Ag5Al4 (P63/mcm)

Ag5Al4 was modelled from Ag5Al4 (P-1) by relaxing it anew from a structure of space group P63/mcm.

How was it computed?
r2SCAN: meta-GGA DFT (VASP), gave the structure
PBEsol: plane-wave DFT (VASP), relaxed for itself
PET-MAD-S 1.6: machine-learned potential, relaxed for itself

Computing times, on virtual CPUs of a shared Intel Xeon server
Method | k-points | One run
r2SCAN (VASP) | 5×5×6 | not given
r2SCAN (GPAW) | 5×5×6 | 15 min on 8 CPUs
PBEsol (VASP) | 5×5×6 | not given
SCAN+rVV10 (VASP) | 5×5×6 | not given
PET-MAD-S 1.6 | n/a | under 1 s on 1 CPU
One run is the wall time to compute the 18-atom cell from scratch, at fixed geometry with those k-points, plus any analysis of its bands, orbitals and charges, which differs between methods.

A machine-learned potential finds that this structure, once disturbed, distorts and gains at least 58 meV per atom. The density of states is a broadened average over interpolated bands, and can be 20% or more from the value at the Fermi level itself.

Where are the atoms?
The crystal is hexagonal (P63/mcm). Its primitive cell in extended XYZ format, in Å:
18
Lattice="7.7845 0 0 -3.8923 6.7416 0 0 0 5.6631" pbc="T T T"
Al 0 0 0
Al 0 0 2.832
Al 5.115 0 1.416
Al 2.67 0 4.247
Al 2.557 4.43 4.247
Al 1.335 2.312 1.416
Al -2.557 4.43 1.416
Al -1.335 2.312 4.247
Ag 0 4.494 0
Ag 3.892 2.247 0
Ag 3.892 2.247 2.832
Ag 0 4.494 2.832
Ag 2.498 0 1.416
Ag 5.286 0 4.247
Ag 1.249 2.164 4.247
Ag 2.643 4.578 1.416
Ag -1.249 2.164 1.416
Ag -2.643 4.578 4.247

What is known of its stability?
At 0 K, PET-MAD-S 1.6 finds it unstable, with imaginary vibration at the zone centre (down to 61i cm⁻¹). In r2SCAN another structure, of space group P-1, lies 79 meV/atom lower.

What does the calculation predict?
Formation energy (eV/atom): r2SCAN gives 0.047, PBEsol gives −0.024, PET-MAD-S 1.6 gives 0.050
Volume per atom (Å³): r2SCAN gives 16.51, PBEsol gives 16.26, PET-MAD-S 1.6 gives 16.65
Density of states within 0.4 eV of E_F (states/eV per atom): r2SCAN gives 0.28, PBEsol gives 0.30

It has no band gap in r2SCAN.